Relaxed structures: MnB2TiO6

The amount of Al in MnB2TiO6 was varied, by putting it in place of one B atom in cells of 70, 40 and 20 atoms. In each cell the atoms and the lattice relaxed.

MnB2TiO6 (R-3), spin-polarized, relaxed in HSE06:
{"group": "R-3", "cell": {"a": 4.702, "c": 14.97}, "sites": [["B", "6c", 0, 0, 0.2429], ["Mn", "3a", 0, 0, 0], ["O", "18f", 0.028, 0.3902, 0.9104], ["Ti", "3b", 0, 0, 0.5]]}

Al substituting for B in MnB2TiO6 (R-3), 7.14% Al, spin-polarized, relaxed in HSE06:
{"group": "R3", "cell": {"a": 12.489, "c": 15.005}, "sites": [["Al", "3a", 0, 0, 0.1812], ["B", "3a", 0, 0, 0.7576], ["B", "9b", 0.0429, 0.2326, 0.9109], ["B", "9b", 0.0497, 0.2374, 0.4226], ["B", "9b", 0.1436, 0.7142, 0.2437], ["B", "9b", 0.152, 0.7193, 0.7608], ["Mn", "3a", 0, 0, 0.9868], ["Mn", "9b", 0.0484, 0.2356, 0.669], ["Mn", "9b", 0.1495, 0.7176, 0.9988], ["O", "9b", 0.0064, 0.32, 0.9121], ["O", "9b", 0.0254, 0.5531, 0.9131], ["O", "9b", 0.0282, 0.6824, 0.7591], ["O", "9b", 0.0306, 0.9084, 0.7566], ["O", "9b", 0.0337, 0.8923, 0.1009], ["O", "9b", 0.051, 0.5926, 0.2437], ["O", "9b", 0.0653, 0.9189, 0.4228], ["O", "9b", 0.0671, 0.5657, 0.5792], ["O", "9b", 0.1264, 0.3881, 0.0875], ["O", "9b", 0.1398, 0.0328, 0.2397], ["O", "9b", 0.1427, 0.3599, 0.4231], ["O", "9b", 0.1458, 0.0679, 0.5773], ["O", "9b", 0.1579, 0.3958, 0.7546], ["O", "9b", 0.1582, 0.0473, 0.9092], ["Ti", "3a", 0, 0, 0.4987], ["Ti", "9b", 0.0448, 0.2469, 0.1749], ["Ti", "9b", 0.1372, 0.7118, 0.4988]]}

Al substituting for B in MnB2TiO6 (R-3), 7.14% Al, spin-polarized, relaxed in PBEsol:
{"group": "R3", "cell": {"a": 12.445, "c": 14.73}, "sites": [["Al", "3a", 0, 0, 0.1827], ["B", "3a", 0, 0, 0.7552], ["B", "9b", 0.0431, 0.233, 0.9135], ["B", "9b", 0.05, 0.2379, 0.4201], ["B", "9b", 0.1438, 0.7144, 0.246], ["B", "9b", 0.1507, 0.7181, 0.7587], ["Mn", "3a", 0, 0, 0.9868], ["Mn", "9b", 0.0488, 0.2356, 0.6689], ["Mn", "9b", 0.1491, 0.7181, 0.9985], ["O", "9b", 0.0038, 0.3193, 0.9146], ["O", "9b", 0.0253, 0.6788, 0.7565], ["O", "9b", 0.0276, 0.5564, 0.915], ["O", "9b", 0.0337, 0.9096, 0.7547], ["O", "9b", 0.0343, 0.8935, 0.0995], ["O", "9b", 0.0525, 0.5908, 0.2457], ["O", "9b", 0.0637, 0.9158, 0.4205], ["O", "9b", 0.0646, 0.565, 0.5816], ["O", "9b", 0.1288, 0.3887, 0.0858], ["O", "9b", 0.1415, 0.3622, 0.4209], ["O", "9b", 0.1421, 0.0364, 0.2422], ["O", "9b", 0.147, 0.0657, 0.5791], ["O", "9b", 0.1559, 0.0464, 0.9109], ["O", "9b", 0.1574, 0.3935, 0.753], ["Ti", "3a", 0, 0, 0.4983], ["Ti", "9b", 0.0453, 0.2475, 0.1747], ["Ti", "9b", 0.1372, 0.712, 0.4988]]}

Al substituting for B in MnB2TiO6 (R-3), 7.14% Al, spin-polarized, relaxed in r2SCAN:
{"group": "R3", "cell": {"a": 12.488, "c": 14.88}, "sites": [["Al", "3a", 0, 0, 0.8176], ["B", "3a", 0, 0, 0.2438], ["B", "9b", 0.0476, 0.8104, 0.4217], ["B", "9b", 0.0519, 0.818, 0.9071], ["B", "9b", 0.1436, 0.4339, 0.7543], ["B", "9b", 0.1454, 0.429, 0.2455], ["Mn", "3a", 0, 0, 0.0127], ["Mn", "9b", 0.0509, 0.8156, 0.6679], ["Mn", "9b", 0.1464, 0.4311, 0.9978], ["O", "9b", 0.0132, 0.6529, 0.5757], ["O", "9b", 0.0191, 0.3472, 0.7533], ["O", "9b", 0.0275, 0.4752, 0.9115], ["O", "9b", 0.0344, 0.1405, 0.7589], ["O", "9b", 0.0467, 0.1571, 0.0899], ["O", "9b", 0.0551, 0.4608, 0.2468], ["O", "9b", 0.0614, 0.4913, 0.5796], ["O", "9b", 0.0671, 0.1466, 0.4217], ["O", "9b", 0.1229, 0.0909, 0.2444], ["O", "9b", 0.1267, 0.7414, 0.0885], ["O", "9b", 0.1381, 0.7786, 0.4192], ["O", "9b", 0.1409, 0.1072, 0.8998], ["O", "9b", 0.1474, 0.0825, 0.5784], ["O", "9b", 0.1674, 0.7681, 0.7528], ["Ti", "3a", 0, 0, 0.5016], ["Ti", "9b", 0.0453, 0.804, 0.1679], ["Ti", "9b", 0.1312, 0.4195, 0.4918]]}

Al substituting for B in MnB2TiO6 (R-3), 12.5% Al, spin-polarized, relaxed in HSE06:
{"group": "R3", "cell": {"a": 9.46, "c": 15.026}, "sites": [["Al", "3a", 0, 0, 0.816], ["B", "3a", 0, 0, 0.2473], ["B", "9b", 0.1627, 0.3367, 0.0885], ["B", "9b", 0.1631, 0.8233, 0.5721], ["Mn", "3a", 0, 0, 0.0076], ["Mn", "9b", 0.1691, 0.8285, 0.3327], ["O", "9b", 0.0107, 0.3189, 0.0848], ["O", "9b", 0.0196, 0.8428, 0.7602], ["O", "9b", 0.0237, 0.8291, 0.0878], ["O", "9b", 0.0238, 0.6747, 0.5789], ["O", "9b", 0.0366, 0.1904, 0.575], ["O", "9b", 0.151, 0.011, 0.2458], ["O", "9b", 0.1741, 0.4866, 0.5652], ["O", "9b", 0.1808, 0.1484, 0.4249], ["Ti", "3a", 0, 0, 0.5007], ["Ti", "9b", 0.1664, 0.8205, 0.8267]]}

Al substituting for B in MnB2TiO6 (R-3), 12.5% Al, spin-polarized, relaxed in PBEsol:
{"group": "R3", "cell": {"a": 9.429, "c": 14.746}, "sites": [["Al", "3a", 0, 0, 0.8145], ["B", "3a", 0, 0, 0.2502], ["B", "9b", 0.1629, 0.3374, 0.0861], ["B", "9b", 0.1639, 0.8247, 0.5741], ["Mn", "3a", 0, 0, 0.0073], ["Mn", "9b", 0.168, 0.8272, 0.3336], ["O", "9b", 0.0107, 0.3224, 0.0829], ["O", "9b", 0.016, 0.8391, 0.7575], ["O", "9b", 0.0219, 0.6756, 0.5808], ["O", "9b", 0.0245, 0.8325, 0.0861], ["O", "9b", 0.0325, 0.1897, 0.577], ["O", "9b", 0.1508, 0.0078, 0.2482], ["O", "9b", 0.1747, 0.4881, 0.5665], ["O", "9b", 0.1807, 0.1517, 0.4226], ["Ti", "3a", 0, 0, 0.501], ["Ti", "9b", 0.1674, 0.8202, 0.827]]}

Al substituting for B in MnB2TiO6 (R-3), 12.5% Al, spin-polarized, relaxed in r2SCAN:
{"group": "R3", "cell": {"a": 9.46, "c": 14.899}, "sites": [["Al", "3a", 0, 0, 0.815], ["B", "3a", 0, 0, 0.249], ["B", "9b", 0.163, 0.3371, 0.0871], ["B", "9b", 0.1636, 0.8239, 0.5734], ["Mn", "3a", 0, 0, 0.0072], ["Mn", "9b", 0.1686, 0.8276, 0.3333], ["O", "9b", 0.0113, 0.3207, 0.0838], ["O", "9b", 0.0181, 0.8417, 0.7588], ["O", "9b", 0.0231, 0.6754, 0.5799], ["O", "9b", 0.0242, 0.8307, 0.0869], ["O", "9b", 0.0349, 0.1905, 0.576], ["O", "9b", 0.1506, 0.0093, 0.2471], ["O", "9b", 0.1747, 0.4873, 0.5658], ["O", "9b", 0.1811, 0.1504, 0.4236], ["Ti", "3a", 0, 0, 0.5009], ["Ti", "9b", 0.1672, 0.8205, 0.8269]]}

Al substituting for B in MnB2TiO6 (R-3), 25% Al, spin-polarized, relaxed in HSE06:
20
Lattice="-4.7852 0 0 -2.3926 -4.1441 0 2.3926 -1.3814 9.9498" pbc="T T T"
Mn -2.393 -4.144 0.027
O -5.485 -4.134 1.32
O -3.248 -2.683 1.32
O -0.838 -1.471 1.32
Ti -2.393 -1.381 2.178
Al -4.785 -2.763 2.251
B -2.393 -4.144 3.489
O -3.788 -4.016 3.495
O -1.584 -2.999 3.495
O -4.198 -1.272 3.495
Mn 0 -2.763 5.19
O -0.82 -4.421 6.288
O -2.939 -2.644 6.288
B -2.393 -1.381 6.31
O -1.026 -1.224 6.288
Ti -2.393 -4.144 7.507
O -3.979 -3.877 8.565
O -1.368 -2.904 8.565
B 0 -2.763 8.567
O 0.562 -1.507 8.565

Al substituting for B in MnB2TiO6 (R-3), 25% Al, spin-polarized, relaxed in PBEsol:
20
Lattice="-4.7722 0 0 -2.3861 -4.1328 0 2.3861 -1.3776 9.7546" pbc="T T T"
Mn -2.386 -4.133 0.006
O -5.498 -4.121 1.25
O -3.226 -2.701 1.25
O -0.82 -1.443 1.25
Ti -2.386 -1.378 2.126
Al -4.772 -2.755 2.199
B -2.386 -4.133 3.432
O -3.788 -4.007 3.436
O -1.576 -2.981 3.436
O -4.18 -1.277 3.436
Mn 0 -2.755 5.112
O -0.808 -4.389 6.144
O -2.953 -2.638 6.144
O -1.011 -1.239 6.144
B -2.386 -1.378 6.161
Ti -2.386 -4.133 7.375
O -3.994 -3.9 8.44
O -1.381 -2.857 8.44
B 0 -2.755 8.449
O 0.602 -1.509 8.44

Al substituting for B in MnB2TiO6 (R-3), 25% Al, spin-polarized, relaxed in r2SCAN:
20
Lattice="-4.7863 0 0 -2.3932 -4.1451 0 2.3932 -1.3817 9.8532" pbc="T T T"
Mn -2.393 -4.145 0.01
O -5.497 -4.131 1.285
O -3.246 -2.695 1.285
O -0.829 -1.464 1.285
Al -4.786 -2.763 2.22
Ti -2.393 -1.382 2.154
B -2.393 -4.145 3.468
O -3.792 -4.014 3.469
O -1.581 -2.999 3.469
O -4.2 -1.277 3.469
Mn 0 -2.763 5.144
O -0.815 -4.415 6.214
O -2.949 -2.643 6.214
B -2.393 -1.382 6.232
O -1.023 -1.232 6.214
Ti -2.393 -4.145 7.44
O -3.995 -3.894 8.507
O -1.374 -2.883 8.507
B 0 -2.763 8.513
O 0.583 -1.513 8.507
